Relaxed structures: Pt2NiZn

In Pt2NiZn, the spins of the Ni atoms were started parallel, alternating in sign from one plane of Ni to the next, or absent. Indices refer to the conventional cell of the ordered crystal (I4/mmm). On the tetragonal axes of the simpler crystal in which Ni and Zn aren't told apart, (001) is of the type {001}, (110) is of the type {100} and (101) is of the type {111}. The atoms, the lattice and the sizes of the moments relaxed in each state.

Pt2NiZn (I4/mmm), spins ferromagnetic, relaxed in r2SCAN:
{"group": "I4/mmm", "cell": {"a": 3.927, "c": 7.089}, "sites": [["Ni", "2a", 0, 0, 0], ["Pt", "4d", 0, 0.5, 0.25], ["Zn", "2b", 0, 0, 0.5]]}

Pt2NiZn (I4/mmm), spins ferromagnetic, relaxed in PBEsol:
{"group": "I4/mmm", "cell": {"a": 3.887, "c": 7.099}, "sites": [["Ni", "2a", 0, 0, 0], ["Pt", "4d", 0, 0.5, 0.25], ["Zn", "2b", 0, 0, 0.5]]}

Pt2NiZn (started in I4/mmm), spins alternating (110) planes, relaxed in r2SCAN:
{"group": "Fmmm", "cell": {"a": 5.536, "b": 5.567, "c": 7.093}, "sites": [["Ni", "4a", 0, 0, 0], ["Pt", "8f", 0.25, 0.25, 0.25], ["Zn", "4b", 0, 0, 0.5]]}

Pt2NiZn (started in I4/mmm), spins alternating (110) planes, relaxed in PBEsol:
{"group": "Fmmm", "cell": {"a": 5.485, "b": 5.508, "c": 7.099}, "sites": [["Ni", "4a", 0, 0, 0], ["Pt", "8f", 0.25, 0.25, 0.25], ["Zn", "4b", 0, 0, 0.5]]}

Pt2NiZn (I4/mmm), no spin, relaxed in r2SCAN:
{"group": "I4/mmm", "cell": {"a": 3.911, "c": 7.095}, "sites": [["Ni", "2a", 0, 0, 0], ["Pt", "4d", 0, 0.5, 0.25], ["Zn", "2b", 0, 0, 0.5]]}

Pt2NiZn (I4/mmm), no spin, relaxed in PBEsol:
{"group": "I4/mmm", "cell": {"a": 3.882, "c": 7.103}, "sites": [["Ni", "2a", 0, 0, 0], ["Pt", "4d", 0, 0.5, 0.25], ["Zn", "2b", 0, 0, 0.5]]}
